Computed properties of Ca3Pt4Si2 (C2/m)

The starting structure is a calculated one from the Alexandria database (agm003337941).

How was it computed?
We optimised the atoms and lattice with plane-wave r2SCAN in our DFT code, keeping the symmetry. We then ran the hybrid HSE06 (our DFT code) on the result. For comparison we relaxed it with PBEsol (our DFT code) and the machine-learned potential SevenNet-0.

Computing times, on virtual CPUs of a shared AMD EPYC server
Method | k-points | One run
r2SCAN (our DFT code) | 8×8×4 | 98 s on 1 CPU
r2SCAN (VASP) | 8×8×4 | not given
PBEsol (our DFT code) | 8×8×4 | 50 s on 1 CPU
rMS-RPBEl (VASP) | 8×8×4 | not given
r2SCAN+SOC (our DFT code) | 8×8×4 | 69 s on 4 CPUs
HSE06 (our DFT code) | 8×8×4 | 55 s on 8 CPUs
SevenNet-0 | n/a | under 1 s on 1 CPU
One run is the wall time to compute the 9-atom cell from scratch, at fixed geometry with those k-points, plus any analysis of its bands, orbitals and charges, which differs between methods.

HSE06 tends to make a metal's bands too wide and its moments too large, so a GGA is often nearer to measurement. The density of states is a broadened average over interpolated bands, and can be 20% or more from the value at the Fermi level itself.

Where are the atoms?
data_Ca3Pt4Si2
_symmetry_space_group_name_H-M 'C2/m'
_symmetry_Int_Tables_number 12
_cell_length_a 10.621
_cell_length_b 4.252
_cell_length_c 8.369
_cell_angle_alpha 90
_cell_angle_beta 108.8
_cell_angle_gamma 90
loop_
_atom_site_label
_atom_site_fract_x
_atom_site_fract_y
_atom_site_fract_z
Si1 0.3262 0 0.6609
Ca1 0 0 0
Ca2 0.3754 0 0.3029
Pt1 0.1096 0 0.4242
Pt2 0.7212 0 0.0857

What is known of its stability?
At 0 K, PBEsol finds no imaginary vibration at the zone centre.

What does the calculation predict?
Formation energy (eV/atom): r2SCAN gives −1.017, PBEsol gives −0.931, SevenNet-0 gives −0.973
Volume per atom (Å³): r2SCAN gives 19.88, PBEsol gives 19.44, SevenNet-0 gives 20.56
Bulk modulus (GPa): PBEsol gives 99, SevenNet-0 gives 78
Density of states at E_F (states/eV per atom): r2SCAN gives 0.49, HSE06 gives 0.40, PBEsol gives 0.51
Shear modulus (GPa): PBEsol gives 31, SevenNet-0 gives 20
Debye temperature from elasticity (K): PBEsol gives 230, SevenNet-0 gives 185
Highest phonon at Γ (cm⁻¹): PBEsol gives 369, SevenNet-0 gives 354

It has no band gap in r2SCAN. It has none in HSE06 either.